Relaxed structures: MgCdCo2Ni2In2

Hydrostatic pressure was applied to MgCdCo2Ni2In2. The atoms and the lattice relaxed at each pressure.

MgCdCo2Ni2In2 (P-4m2), spin-polarized, relaxed in PBEsol (VASP):
{"group": "P-4m2", "cell": {"a": 4.311, "c": 6.145}, "sites": [["Cd", "1a", 0, 0, 0], ["Co", "2g", 0, 0.5, 0.748], ["In", "1b", 0.5, 0.5, 0], ["In", "1d", 0, 0, 0.5], ["Mg", "1c", 0.5, 0.5, 0.5], ["Ni", "2g", 0, 0.5, 0.254]]}

MgCdCo2Ni2In2 (P-4m2), spin-polarized, relaxed in LDA (our DFT code) (doubtful):
{"group": "P-4m2", "cell": {"a": 4.161, "c": 6.327}, "sites": [["Cd", "1a", 0, 0, 0], ["Co", "2g", 0, 0.5, 0.7481], ["In", "1b", 0.5, 0.5, 0], ["In", "1d", 0, 0, 0.5], ["Mg", "1c", 0.5, 0.5, 0.5], ["Ni", "2g", 0, 0.5, 0.2539]]}

MgCdCo2Ni2In2 (P-4m2), spin-polarized, relaxed in r2SCAN (our DFT code) (doubtful):
{"group": "P-4m2", "cell": {"a": 4.383, "c": 6.22}, "sites": [["Cd", "1a", 0, 0, 0], ["Co", "2g", 0, 0.5, 0.7488], ["In", "1b", 0.5, 0.5, 0], ["In", "1d", 0, 0, 0.5], ["Mg", "1c", 0.5, 0.5, 0.5], ["Ni", "2g", 0, 0.5, 0.2529]]}

MgCdCo2Ni2In2 (P-4m2), at 2 GPa, spin-polarized, relaxed in PBEsol (VASP):
{"group": "P-4m2", "cell": {"a": 4.288, "c": 6.122}, "sites": [["Cd", "1a", 0, 0, 0], ["Co", "2g", 0, 0.5, 0.7476], ["In", "1b", 0.5, 0.5, 0], ["In", "1d", 0, 0, 0.5], ["Mg", "1c", 0.5, 0.5, 0.5], ["Ni", "2g", 0, 0.5, 0.2542]]}

MgCdCo2Ni2In2 (P-4m2), at 2 GPa, spin-polarized, relaxed in r2SCAN (our DFT code) (doubtful):
{"group": "P-4m2", "cell": {"a": 4.356, "c": 6.187}, "sites": [["Cd", "1a", 0, 0, 0], ["Co", "2g", 0, 0.5, 0.7485], ["In", "1b", 0.5, 0.5, 0], ["In", "1d", 0, 0, 0.5], ["Mg", "1c", 0.5, 0.5, 0.5], ["Ni", "2g", 0, 0.5, 0.2533]]}

MgCdCo2Ni2In2 (P-4m2), at 4 GPa, spin-polarized, relaxed in PBEsol (VASP):
{"group": "P-4m2", "cell": {"a": 4.265, "c": 6.103}, "sites": [["Cd", "1a", 0, 0, 0], ["Co", "2g", 0, 0.5, 0.7473], ["In", "1b", 0.5, 0.5, 0], ["In", "1d", 0, 0, 0.5], ["Mg", "1c", 0.5, 0.5, 0.5], ["Ni", "2g", 0, 0.5, 0.2545]]}

MgCdCo2Ni2In2 (P-4m2), at 4 GPa, spin-polarized, relaxed in LDA (our DFT code) (doubtful):
{"group": "P-4m2", "cell": {"a": 4.127, "c": 6.275}, "sites": [["Cd", "1a", 0, 0, 0], ["Co", "2g", 0, 0.5, 0.7475], ["In", "1b", 0.5, 0.5, 0], ["In", "1d", 0, 0, 0.5], ["Mg", "1c", 0.5, 0.5, 0.5], ["Ni", "2g", 0, 0.5, 0.2544]]}

MgCdCo2Ni2In2 (P-4m2), at 4 GPa, spin-polarized, relaxed in r2SCAN (our DFT code) (doubtful):
{"group": "P-4m2", "cell": {"a": 4.332, "c": 6.155}, "sites": [["Cd", "1a", 0, 0, 0], ["Co", "2g", 0, 0.5, 0.7481], ["In", "1b", 0.5, 0.5, 0], ["In", "1d", 0, 0, 0.5], ["Mg", "1c", 0.5, 0.5, 0.5], ["Ni", "2g", 0, 0.5, 0.2536]]}

MgCdCo2Ni2In2 (P-4m2), at 6 GPa, spin-polarized, relaxed in PBEsol (VASP):
{"group": "P-4m2", "cell": {"a": 4.242, "c": 6.09}, "sites": [["Cd", "1a", 0, 0, 0], ["Co", "2g", 0, 0.5, 0.7471], ["In", "1b", 0.5, 0.5, 0], ["In", "1d", 0, 0, 0.5], ["Mg", "1c", 0.5, 0.5, 0.5], ["Ni", "2g", 0, 0.5, 0.2547]]}

MgCdCo2Ni2In2 (P-4m2), at 6 GPa, spin-polarized, relaxed in r2SCAN (our DFT code) (doubtful):
{"group": "P-4m2", "cell": {"a": 4.309, "c": 6.125}, "sites": [["Cd", "1a", 0, 0, 0], ["Co", "2g", 0, 0.5, 0.7478], ["In", "1b", 0.5, 0.5, 0], ["In", "1d", 0, 0, 0.5], ["Mg", "1c", 0.5, 0.5, 0.5], ["Ni", "2g", 0, 0.5, 0.2538]]}

MgCdCo2Ni2In2 (P-4m2), at 8 GPa, spin-polarized, relaxed in PBEsol (VASP):
{"group": "P-4m2", "cell": {"a": 4.152, "c": 6.276}, "sites": [["Cd", "1a", 0, 0, 0], ["Co", "2g", 0, 0.5, 0.7466], ["In", "1b", 0.5, 0.5, 0], ["In", "1d", 0, 0, 0.5], ["Mg", "1c", 0.5, 0.5, 0.5], ["Ni", "2g", 0, 0.5, 0.2553]]}

MgCdCo2Ni2In2 (P-4m2), at 8 GPa, spin-polarized, relaxed in r2SCAN (our DFT code) (doubtful):
{"group": "P-4m2", "cell": {"a": 4.289, "c": 6.097}, "sites": [["Cd", "1a", 0, 0, 0], ["Co", "2g", 0, 0.5, 0.7476], ["In", "1b", 0.5, 0.5, 0], ["In", "1d", 0, 0, 0.5], ["Mg", "1c", 0.5, 0.5, 0.5], ["Ni", "2g", 0, 0.5, 0.2541]]}
